Relaxed structures: ZnAl2O4

The amount of Se in ZnAl2O4 was varied, by putting it in place of one Zn atom in cells of 56 and 28 atoms. In each cell the atoms and the lattice relaxed.

ZnAl2O4 (Fd-3m), relaxed in r2SCAN+D3(BJ):
{"group": "Fd-3m", "origin": 2, "cell": {"a": 8.055}, "sites": [["Al", "16d", 0, 0, 0.5], ["O", "32e", 0.0141, 0.0141, 0.7359], ["Zn", "8a", 0.125, 0.125, 0.125]]}

ZnAl2O4 (Fd-3m), relaxed in HISS+SOC:
{"group": "Fd-3m", "origin": 2, "cell": {"a": 8.042}, "sites": [["Al", "16d", 0, 0, 0.5], ["O", "32e", 0.0142, 0.0142, 0.7358], ["Zn", "8a", 0.125, 0.125, 0.125]]}

Se substituting for Zn in ZnAl2O4 (Fd-3m), 12.5% Se, relaxed in HSE06:
{"group": "R3m", "cell": {"a": 11.485, "c": 14.115}, "sites": [["Al", "3a", 0, 0, 0.8727], ["Al", "9b", 0.0814, 0.1627, 0.0401], ["Al", "9b", 0.1653, 0.0826, 0.7067], ["Al", "9b", 0.1673, 0.3346, 0.2069], ["Al", "18c", 0.0777, 0.4106, 0.0439], ["O", "3a", 0, 0, 0.098], ["O", "3a", 0, 0, 0.6365], ["O", "9b", 0.0738, 0.1477, 0.7844], ["O", "9b", 0.0978, 0.1956, 0.2981], ["O", "9b", 0.1492, 0.0746, 0.9579], ["O", "9b", 0.1668, 0.3337, 0.9735], ["O", "9b", 0.1675, 0.335, 0.4437], ["O", "9b", 0.1895, 0.0948, 0.454], ["O", "18c", 0.0179, 0.2578, 0.1204], ["O", "18c", 0.093, 0.4077, 0.296], ["Se", "3a", 0, 0, 0.2908], ["Zn", "3a", 0, 0, 0.4946], ["Zn", "9b", 0.0005, 0.5003, 0.2489], ["Zn", "9b", 0.0008, 0.5004, 0.5011]]}

Se substituting for Zn in ZnAl2O4 (Fd-3m), 12.5% Se, relaxed in PBEsol:
{"group": "R3m", "cell": {"a": 11.504, "c": 14.13}, "sites": [["Al", "3a", 0, 0, 0.8728], ["Al", "9b", 0.0814, 0.1627, 0.0402], ["Al", "9b", 0.1652, 0.0826, 0.7066], ["Al", "9b", 0.1675, 0.335, 0.2068], ["Al", "18c", 0.0775, 0.4104, 0.044], ["O", "3a", 0, 0, 0.0989], ["O", "3a", 0, 0, 0.6359], ["O", "9b", 0.0741, 0.1481, 0.7846], ["O", "9b", 0.0983, 0.1965, 0.298], ["O", "9b", 0.1496, 0.0748, 0.9579], ["O", "9b", 0.1668, 0.3336, 0.9731], ["O", "9b", 0.1676, 0.3352, 0.4441], ["O", "9b", 0.1891, 0.0946, 0.4539], ["O", "18c", 0.0173, 0.2573, 0.1206], ["O", "18c", 0.0928, 0.4082, 0.2958], ["Se", "3a", 0, 0, 0.2907], ["Zn", "3a", 0, 0, 0.494], ["Zn", "9b", 0.0003, 0.5002, 0.2489], ["Zn", "9b", 0.0011, 0.5006, 0.5011]]}

Se substituting for Zn in ZnAl2O4 (Fd-3m), 12.5% Se, relaxed in r2SCAN:
{"group": "R3m", "cell": {"a": 11.487, "c": 14.116}, "sites": [["Al", "3a", 0, 0, 0.8727], ["Al", "9b", 0.0814, 0.1627, 0.04], ["Al", "9b", 0.1652, 0.0826, 0.7066], ["Al", "9b", 0.1674, 0.3349, 0.2069], ["Al", "18c", 0.0775, 0.4104, 0.044], ["O", "3a", 0, 0, 0.0979], ["O", "3a", 0, 0, 0.6364], ["O", "9b", 0.0739, 0.1478, 0.7845], ["O", "9b", 0.0983, 0.1966, 0.2981], ["O", "9b", 0.1494, 0.0747, 0.9578], ["O", "9b", 0.1668, 0.3337, 0.9734], ["O", "9b", 0.1676, 0.3351, 0.4439], ["O", "9b", 0.1894, 0.0947, 0.454], ["O", "18c", 0.0176, 0.2576, 0.1205], ["O", "18c", 0.093, 0.408, 0.296], ["Se", "3a", 0, 0, 0.2904], ["Zn", "3a", 0, 0, 0.4946], ["Zn", "9b", 0.0005, 0.5002, 0.2489], ["Zn", "9b", 0.001, 0.5005, 0.5012]]}

Se substituting for Zn in ZnAl2O4 (Fd-3m), 12.5% Se, relaxed in r2SCAN+D3(BJ):
{"group": "R3m", "cell": {"a": 11.453, "c": 14.071}, "sites": [["Al", "3a", 0, 0, 0.8727], ["Al", "9b", 0.0814, 0.1628, 0.0401], ["Al", "9b", 0.1652, 0.0826, 0.7066], ["Al", "9b", 0.1675, 0.3349, 0.2068], ["Al", "18c", 0.0775, 0.4104, 0.0439], ["O", "3a", 0, 0, 0.0983], ["O", "3a", 0, 0, 0.6362], ["O", "9b", 0.074, 0.1479, 0.7845], ["O", "9b", 0.0983, 0.1967, 0.298], ["O", "9b", 0.1494, 0.0747, 0.9578], ["O", "9b", 0.1669, 0.3337, 0.9733], ["O", "9b", 0.1676, 0.3352, 0.444], ["O", "9b", 0.1893, 0.0946, 0.454], ["O", "18c", 0.0175, 0.2575, 0.1205], ["O", "18c", 0.093, 0.4081, 0.296], ["Se", "3a", 0, 0, 0.2904], ["Zn", "3a", 0, 0, 0.4946], ["Zn", "9b", 0.0005, 0.5002, 0.2489], ["Zn", "9b", 0.0011, 0.5005, 0.5012]]}

Se substituting for Zn in ZnAl2O4 (Fd-3m), 12.5% Se, relaxed in HISS+SOC:
{"group": "R3m", "cell": {"a": 11.429, "c": 14.047}, "sites": [["Al", "3a", 0, 0, 0.8728], ["Al", "9b", 0.0814, 0.1629, 0.04], ["Al", "9b", 0.1653, 0.0826, 0.7068], ["Al", "9b", 0.1674, 0.3348, 0.207], ["Al", "18c", 0.0776, 0.4107, 0.0438], ["O", "3a", 0, 0, 0.0976], ["O", "3a", 0, 0, 0.6368], ["O", "9b", 0.0739, 0.1478, 0.7846], ["O", "9b", 0.0978, 0.1956, 0.298], ["O", "9b", 0.1493, 0.0747, 0.9578], ["O", "9b", 0.1669, 0.3338, 0.9734], ["O", "9b", 0.1675, 0.335, 0.4438], ["O", "9b", 0.1891, 0.0946, 0.4539], ["O", "18c", 0.0179, 0.2579, 0.1204], ["O", "18c", 0.0931, 0.408, 0.296], ["Se", "3a", 0, 0, 0.2905], ["Zn", "3a", 0, 0, 0.4955], ["Zn", "9b", 0.0005, 0.5003, 0.2489], ["Zn", "9b", 0.0007, 0.5004, 0.501]]}

Se substituting for Zn in ZnAl2O4 (Fd-3m), 25% Se, relaxed in HSE06:
28
Lattice="4.0939 0 4.0939 4.0845 0.0325 -4.0845 0.0336 8.1836 -0.0336" pbc="T T T"
O 4.938 7.371 -3.261
Al 5.061 1.117 -3.043
O 5.189 2.981 -2.912
O 2.969 7.05 -1.185
O 5.202 1.151 -1.109
O 7.005 2.981 -1.096
Al 3.105 5.08 -1.07
Al 7.136 1.117 -0.969
Al 5.065 3.084 -0.972
O 3.123 3.158 -0.859
O 4.895 4.893 -0.802
O 7.354 7.371 -0.845
Zn 4.074 8.162 0.019
O 7.251 0.945 0.936
O 3.166 4.925 0.927
O 4.952 3.158 0.97
Al 5.163 5.08 0.988
Al 7.152 7.178 1.035
Al 3.033 3.036 1.06
O 7.059 5.237 1.128
O 5.278 7.05 1.124
O 2.91 1.161 1.183
Se 2.372 6.473 1.721
Zn 6.11 2.059 2.076
O 5.254 5.261 2.933
Al 5.176 7.212 3.011
O 4.979 0.936 3.208
Zn 4.122 4.097 4.065

Se substituting for Zn in ZnAl2O4 (Fd-3m), 25% Se, relaxed in PBEsol:
28
Lattice="4.0994 0 4.0994 4.0897 0.0273 -4.0897 0.0284 8.2038 -0.0284" pbc="T T T"
O 4.934 7.389 -3.259
Al 5.066 1.116 -3.045
O 5.192 2.988 -2.918
O 2.972 7.065 -1.177
O 5.203 1.145 -1.104
O 7.017 2.988 -1.093
Al 3.108 5.09 -1.068
Al 7.144 1.116 -0.967
Al 5.071 3.087 -0.972
O 3.125 3.159 -0.864
O 4.909 4.905 -0.811
O 7.357 7.389 -0.835
Zn 4.067 8.178 0.031
O 7.255 0.945 0.943
O 3.176 4.926 0.923
O 4.963 3.159 0.974
Al 5.166 5.09 0.99
Al 7.153 7.193 1.045
Al 3.038 3.04 1.061
O 7.069 5.246 1.129
O 5.276 7.065 1.127
O 2.914 1.16 1.185
Se 2.37 6.49 1.729
Zn 6.117 2.062 2.081
O 5.253 5.271 2.945
Al 5.179 7.229 3.019
O 4.987 0.941 3.211
Zn 4.125 4.106 4.073

Se substituting for Zn in ZnAl2O4 (Fd-3m), 25% Se, relaxed in r2SCAN:
28
Lattice="4.0945 0 4.0945 4.0854 0.0312 -4.0854 0.0322 8.1926 -0.0322" pbc="T T T"
O 4.932 7.385 -3.262
Al 5.061 1.119 -3.044
O 5.188 2.985 -2.914
O 2.97 7.058 -1.183
O 5.201 1.15 -1.108
O 7.007 2.985 -1.094
Al 3.106 5.084 -1.07
Al 7.137 1.119 -0.967
Al 5.066 3.085 -0.972
O 3.123 3.157 -0.862
O 4.897 4.893 -0.803
O 7.355 7.385 -0.838
Zn 4.072 8.172 0.022
O 7.25 0.948 0.938
O 3.171 4.92 0.923
O 4.955 3.157 0.971
Al 5.164 5.084 0.988
Al 7.15 7.186 1.038
Al 3.034 3.036 1.059
O 7.062 5.241 1.126
O 5.277 7.058 1.123
O 2.911 1.162 1.183
Se 2.368 6.478 1.726
Zn 6.111 2.06 2.077
O 5.252 5.267 2.936
Al 5.177 7.221 3.011
O 4.98 0.939 3.208
Zn 4.123 4.101 4.065

Se substituting for Zn in ZnAl2O4 (Fd-3m), 25% Se, relaxed in r2SCAN+D3(BJ):
28
Lattice="4.0827 0 4.0827 4.072 0.0299 -4.072 0.031 8.1679 -0.031" pbc="T T T"
O 4.914 7.361 -3.248
Al 5.044 1.114 -3.033
O 5.17 2.975 -2.904
O 2.961 7.036 -1.177
O 5.184 1.144 -1.102
O 6.986 2.975 -1.089
Al 3.096 5.068 -1.065
Al 7.115 1.114 -0.963
Al 5.05 3.075 -0.968
O 3.112 3.147 -0.859
O 4.884 4.88 -0.802
O 7.33 7.361 -0.833
Zn 4.059 8.147 0.023
O 7.227 0.944 0.938
O 3.161 4.904 0.921
O 4.941 3.147 0.969
Al 5.147 5.068 0.986
Al 7.127 7.163 1.038
Al 3.025 3.027 1.057
O 7.04 5.224 1.124
O 5.258 7.036 1.121
O 2.902 1.157 1.18
Se 2.359 6.459 1.723
Zn 6.093 2.054 2.072
O 5.235 5.251 2.93
Al 5.16 7.199 3.004
O 4.966 0.937 3.198
Zn 4.111 4.088 4.053

Se substituting for Zn in ZnAl2O4 (Fd-3m), 25% Se, relaxed in HISS+SOC:
28
Lattice="4.0759 0 4.0759 4.064 0.0336 -4.064 0.0347 8.1433 -0.0347" pbc="T T T"
O 4.915 7.336 -3.245
Al 5.037 1.112 -3.029
O 5.164 2.968 -2.899
O 2.955 7.018 -1.177
O 5.179 1.145 -1.104
O 6.974 2.968 -1.089
Al 3.09 5.055 -1.065
Al 7.104 1.112 -0.962
Al 5.042 3.069 -0.967
O 3.109 3.142 -0.856
O 4.869 4.866 -0.794
O 7.32 7.336 -0.84
Zn 4.062 8.127 0.013
O 7.216 0.945 0.935
O 3.148 4.903 0.927
O 4.931 3.142 0.966
Al 5.14 5.055 0.985
Al 7.121 7.146 1.029
Al 3.021 3.021 1.054
O 7.027 5.211 1.124
O 5.252 7.018 1.12
O 2.899 1.153 1.176
Se 2.361 6.439 1.714
Zn 6.083 2.05 2.068
O 5.229 5.235 2.922
Al 5.152 7.178 2.999
O 4.957 0.935 3.194
Zn 4.104 4.076 4.047
